Computed properties of Ti2NiB2 (Cmmm)

Ti2NiB2 was modelled from Ti2CuB2 (Cmmm) by replacing Cu by Ag, then replacing Ag by Ni.

Structure relaxed by r2SCAN in our DFT code. Also run on that structure: RPA@r2SCAN (VASP). Relaxed separately: the hybrid HSE06 (our DFT code) and PBEsol (our DFT code).

Computing times, on virtual CPUs of a shared Intel Xeon server
Method | k-points | One run
r2SCAN (our DFT code) | 13×13×11 | 3.2 min on 2 CPUs
PBEsol (our DFT code) | 13×13×11 | 1.7 min on 1 CPU
TM (VASP) | 13×13×11 | not given
r2SCAN (our DFT code, second run) | 13×13×11 | 1.7 min on 1 CPU
HSE06 (our DFT code) | 11×11×9 | 84 s on 6 CPUs
RPA@r2SCAN (VASP) | n/a | not given
One run is the wall time to compute the 5-atom cell from scratch, at fixed geometry with those k-points, plus any analysis of its bands, orbitals and charges, which differs between methods. The RPA's time for a cell covers about twenty starts of its program, on the primitive cell and several k-meshes, which count as one run.

The properties listed below are for a state with no moment on Ni. The RPA's numerical error is about 5 meV per atom in a crystal with a clear gap and 15 in one without, or at times three times that, so it doesn't resolve smaller differences. Its formation energies count from magnetic elements whose own energies can be 0.1 to 0.2 eV per atom off. HSE06 tends to make a metal's bands too wide and its moments too large, so a GGA is often nearer to measurement. The density of states is a broadened average over interpolated bands, and can be 20% or more from the value at the Fermi level itself.

data_Ti2NiB2
_symmetry_space_group_name_H-M 'Cmmm'
_symmetry_Int_Tables_number 65
_cell_length_a 2.996
_cell_length_b 10.695
_cell_length_c 3.263
_cell_angle_alpha 90
_cell_angle_beta 90
_cell_angle_gamma 90
loop_
_atom_site_label
_atom_site_fract_x
_atom_site_fract_y
_atom_site_fract_z
B1 0 0.2943 0.5
Ti1 0 0.1369 0
Ni1 0 0.5 0.5

Formation energy (eV/atom): r2SCAN gives −0.812, HSE06 gives −0.819, PBEsol gives −0.823, RPA@r2SCAN gives −0.756
Volume per atom (Å³): r2SCAN gives 10.46, HSE06 gives 10.38, PBEsol gives 10.29
Bulk modulus (GPa): PBEsol gives 219
Density of states at E_F (states/eV per atom): r2SCAN gives 0.61, HSE06 gives 0.46, PBEsol gives 0.64
Shear modulus (GPa): PBEsol gives 150
Debye temperature from elasticity (K): PBEsol gives 779

It has no band gap in r2SCAN, and the states at the Fermi level are mainly Ti d and Ni d. It has none in HSE06 either. The machine-learned potential SevenNet-0 disagrees on the shear modulus, giving 93 GPa.

At 0 K, r2SCAN finds no imaginary vibration at the zone centre.